Relaxed structures: MnTiPSb

In MnTiPSb at 2 GPa, every Mn atom was replaced by Cr, Co or Cu. Each began in the structure of MnTiPSb, and the atoms and the lattice relaxed at 2 GPa within its symmetry.

CrTiPSb (P3m1), at 2 GPa, spin-polarized, relaxed in PBEsol (VASP):
{"group": "P3m1", "cell": {"a": 3.532, "c": 6.197}, "sites": [["Cr", "1a", 0, 0, 0.464], ["P", "1b", "1/3", "2/3", 0.2677], ["Sb", "1c", "2/3", "1/3", 0.7346], ["Ti", "1a", 0, 0, 0.0338]]}

CoTiPSb (P3m1), at 2 GPa, relaxed in PBEsol (VASP):
{"group": "P3m1", "cell": {"a": 3.487, "c": 5.929}, "sites": [["Co", "1a", 0, 0, 0.4613], ["P", "1b", "1/3", "2/3", 0.291], ["Sb", "1c", "2/3", "1/3", 0.7114], ["Ti", "1a", 0, 0, 0.0363]]}

CuTiPSb (P3m1), at 2 GPa, relaxed in PBEsol (VASP):
{"group": "P3m1", "cell": {"a": 3.462, "c": 6.42}, "sites": [["Cu", "1a", 0, 0, 0.4601], ["P", "1b", "1/3", "2/3", 0.262], ["Sb", "1c", "2/3", "1/3", 0.7337], ["Ti", "1a", 0, 0, 0.0441]]}
